Trigonal CsLiAg2Te2 from first principles

CsLiAg2Te2 was derived from CsKAg2Te2 (P-3m1) by replacing K by Li.

How was it computed?
Structure relaxed by HSE06 in the program VASP. Relaxed separately: r2SCAN (VASP) and the machine-learned potential SevenNet-0+D3(BJ).

Computing times, on virtual CPUs of a shared Intel Xeon server
Method | k-points | One run
HSE06 (VASP) | 5×5×2 | 4.9 min on 6 CPUs
r2SCAN (VASP) | 6×6×2 | 2 min on 1 CPU
MS-PBEl (VASP) | 6×6×2 | 1.7 min on 1 CPU
r2SCAN+D3(BJ) (VASP) | 6×6×2 | 2.2 min on 1 CPU
DD-r2SCANH (VASP) | 3×3×1 | 99 s on 1 CPU
SevenNet-0+D3(BJ) | n/a | under 1 s on 1 CPU
One run is the wall time to compute the 6-atom cell from scratch, at fixed geometry with those k-points, plus any analysis of its bands, orbitals and charges, which differs between methods. One run of DD-r2SCANH (VASP) leaves out the run for its permittivity. Semilocal runs correct the energies, forces and stresses of HSE06 (VASP) for a coarse k-mesh, and a single run's time leaves them out.

An atom moved by 1.0 Å as the cell relaxed, so its bonds may not be those that it was built with. A machine-learned potential finds that this structure, once disturbed, distorts and gains at least 7 meV per atom. Spin-orbit coupling is left out of the properties listed below, though the crystal holds Te. The HSE06 k-mesh is coarse, which can put its gap about 0.05 eV off.

Where are the atoms?
The crystal is trigonal (P-3m1). Its primitive cell in POSCAR format:
CsLiAg2Te2
1.0
4.7538 0 0
-2.3769 4.1169 0
0 0 9.1182
Li Ag Te Cs
1 2 2 1
Direct
0 0 0.5
0.3333 0.6667 0.3737
0.6667 0.3333 0.6263
0.3333 0.6667 0.7058
0.6667 0.3333 0.2942
0 0 0

What does the calculation predict?
Property | HSE06 | r2SCAN | SevenNet-0+D3(BJ)
Band gap (eV) | 1.48 | 1.15 | n/a
Formation energy (eV/atom) | −0.727 | −0.709 | −0.598
Volume per atom (Å³) | 29.74 | 29.65 | 28.53
Harmonic-mean electron mass (m_e) | n/a | 0.151 | n/a
Harmonic-mean hole mass (m_e) | n/a | 0.27 | n/a

In HSE06 the gap is direct; the valence edge is mainly Te p. LDA in the program Quantum ESPRESSO disagrees on the band gap, giving 0.50 eV. All-electron PBEsol in the program FLEUR disagrees on the band gap, giving 0.60 eV.

What is known of its stability?
At 0 K, PBEsol in the program VASP finds it unstable against strain.